Relaxed structures: CaF2

One point defect at a time was put into CaF2: F vacancy; Ca vacancy; Cu interstitial. The perfect cell has 24 atoms. Its lattice was held, and the atoms relaxed.

A neutral Cu interstitial in CaF2 (Fm-3m), 24-atom cell, spin-polarized, relaxed in PBEsol (GPAW):
{"group": "Fm-3m", "cell": {"a": 10.851}, "sites": [["Ca", "8c", 0.25, 0.25, 0.25], ["Ca", "24e", 0, 0, 0.2448], ["Cu", "4b", 0, 0, 0.5], ["F", "32f", 0.1237, 0.1237, 0.1237], ["F", "32f", 0.1296, 0.1296, 0.3704]]}
